Relaxed structures: Hf3Zr2N4

Films of Hf3Zr2N4 with (110) faces were cut to different thicknesses. Each has the bulk's composition, and bare surfaces. Indices refer to the conventional cell of the ordered crystal (C2/m). The in-plane lattice was held at the bulk's, and all atoms relaxed.

The (110) surface of Hf3Zr2N4 (C2/m), 6.0 Å film, relaxed in r2SCAN:
18
Lattice="5.5464 -0.002 0 -1.843 7.0227 0 0 0 18.4096" pbc="T T F"
Zr 3.049 4.286 6.554
N 0.965 0.832 6.731
Hf -0.029 6.103 7.14
N 3.722 2.464 7.207
Hf 4.699 0.6 7.649
Hf 1.884 1.99 8.238
N 3.793 5.545 8.243
N 2.775 0.06 8.912
Zr 4.54 3.473 9.003
Zr 1.929 5.032 9.407
N -0.01 1.425 9.498
N 2.676 2.959 10.166
Hf -0.962 6.517 10.171
Hf 3.612 0.882 10.761
N 2.746 6.041 11.202
Hf 0.951 2.404 11.27
N 1.8 0.652 11.678
Zr 3.419 4.219 11.856

The (110) surface of Hf3Zr2N4 (C2/m), 6.0 Å film, relaxed in PBEsol:
18
Lattice="5.5198 -0.0002 0 -1.8319 6.9477 0 0 0 18.4096" pbc="T T F"
Zr 3.031 4.261 6.579
N 0.964 0.83 6.718
N 3.701 2.455 7.196
Hf -0.016 6.044 7.161
Hf 4.683 0.599 7.672
N 3.777 5.477 8.249
Hf 1.876 1.961 8.257
N 2.761 0.045 8.902
Zr 4.517 3.43 8.994
Zr 1.923 4.987 9.416
N -0.009 1.424 9.508
N 2.663 2.94 10.16
Hf -0.956 6.456 10.153
Hf 3.589 0.871 10.738
Hf 0.937 2.373 11.249
N 2.739 5.962 11.213
N 1.788 0.639 11.691
Zr 3.409 4.156 11.83

The (110) surface of Hf3Zr2N4 (C2/m), 9.0 Å film, relaxed in r2SCAN:
27
Lattice="5.5464 -0.002 0 -1.843 7.0227 0 0 0 21.4253" pbc="T T F"
Zr 3.072 4.329 6.555
N 0.973 0.855 6.712
Hf -0.001 6.132 7.117
N 3.708 2.478 7.197
Hf 4.7 0.606 7.627
Hf 1.88 1.993 8.231
N 3.808 5.57 8.25
N 2.766 0.066 8.88
Zr 4.592 3.505 8.947
N -0.008 1.431 9.47
Zr 1.966 5.027 9.455
N 2.763 2.924 10.118
Hf -0.944 6.508 10.092
Hf 3.692 0.989 10.713
Hf 0.939 2.494 11.333
N 2.778 6.077 11.308
N 1.846 0.548 11.955
Zr 3.576 3.974 11.97
N 4.618 1.912 12.545
Zr 0.949 5.495 12.478
N 1.734 3.43 13.175
Hf 3.662 7.008 13.195
Hf 2.685 1.371 13.798
N 1.834 6.522 14.228
Hf -0.004 2.87 14.309
N 0.865 1.125 14.713
Zr 2.47 4.671 14.87

The (110) surface of Hf3Zr2N4 (C2/m), 9.0 Å film, relaxed in PBEsol:
27
Lattice="5.5198 -0.0002 0 -1.8319 6.9477 0 0 0 21.4253" pbc="T T F"
Zr 3.037 4.295 6.575
N 0.973 0.85 6.707
Hf -0.001 6.063 7.14
N 3.692 2.473 7.198
Hf 4.681 0.593 7.659
Hf 1.874 1.957 8.255
N 3.783 5.493 8.26
N 2.754 0.046 8.882
Zr 4.571 3.456 8.94
N 0 1.439 9.475
Zr 1.966 4.992 9.468
N 2.752 2.926 10.113
Hf -0.935 6.455 10.089
Hf 3.675 0.98 10.713
Hf 0.932 2.452 11.336
N 2.766 5.981 11.313
N 1.83 0.52 11.951
Zr 3.551 3.915 11.957
N 4.595 1.913 12.543
Zr 0.947 5.451 12.485
Hf 5.475 0.002 13.17
N 1.735 3.414 13.166
Hf 2.669 1.366 13.766
N 1.826 6.434 14.228
Hf -0.002 2.844 14.286
N 0.857 1.11 14.718
Zr 2.481 4.612 14.85

The (110) surface of Hf3Zr2N4 (C2/m), 12.1 Å film, relaxed in r2SCAN:
36
Lattice="5.5464 -0.002 0 -1.843 7.0227 0 0 0 24.441" pbc="T T F"
Zr 3.065 4.339 6.542
N 0.966 0.855 6.707
Hf 0 6.137 7.115
N 3.702 2.494 7.183
Hf 4.693 0.609 7.619
Hf 1.87 2.006 8.223
N 3.799 5.569 8.239
N 2.756 0.066 8.875
Zr 4.58 3.506 8.945
N -0.017 1.437 9.464
Zr 1.966 5.025 9.49
N 2.744 2.925 10.112
Hf -0.945 6.533 10.09
Hf 3.682 0.996 10.7
Hf 0.935 2.498 11.324
N 2.779 6.093 11.311
N 1.832 0.55 11.903
Zr 3.65 4 11.916
N 4.626 1.923 12.538
Zr 0.964 5.496 12.525
N 1.835 3.403 13.13
Hf 3.679 6.997 13.117
Hf 2.775 1.477 13.741
N 1.871 6.571 14.329
Hf 0.012 2.965 14.351
N 0.928 1.039 14.977
Zr 2.648 4.471 14.951
Zr 0.034 5.989 15.496
N 3.701 2.407 15.566
Hf 4.588 0.467 16.218
N 0.815 3.927 16.202
Hf 1.764 1.864 16.822
Hf 4.614 3.359 17.326
N 0.912 7.001 17.258
N -0.056 1.62 17.734
Zr 1.549 5.157 17.899

The (110) surface of Hf3Zr2N4 (C2/m), 12.1 Å film, relaxed in PBEsol:
36
Lattice="5.5198 -0.0002 0 -1.8319 6.9477 0 0 0 24.441" pbc="T T F"
Zr 3.016 4.298 6.572
N 0.965 0.853 6.708
Hf -0.007 6.067 7.141
N 3.69 2.484 7.192
Hf 4.675 0.596 7.655
Hf 1.868 1.966 8.259
N 3.771 5.489 8.251
N 2.744 0.043 8.881
Zr 4.558 3.455 8.943
N -0.009 1.442 9.473
Zr 1.959 4.995 9.493
N 2.74 2.927 10.119
Hf -0.941 6.471 10.09
Hf 3.667 0.981 10.705
Hf 0.94 2.448 11.328
N 2.779 5.992 11.322
N 1.821 0.518 11.912
Zr 3.622 3.935 11.914
N 4.606 1.931 12.529
Zr 0.973 5.462 12.527
Hf 5.487 0.001 13.113
N 1.816 3.405 13.119
Hf 2.76 1.467 13.736
N 1.855 6.469 14.322
Hf 0.016 2.926 14.351
Zr 2.636 4.402 14.948
N 0.916 1.007 14.968
Zr 0.037 5.942 15.499
N 3.683 2.406 15.56
Hf 4.559 0.483 16.182
N 0.824 3.907 16.19
Hf 1.752 1.853 16.786
N 0.905 6.913 17.249
Hf 4.602 3.329 17.3
N -0.057 1.596 17.733
Zr 1.579 5.098 17.869
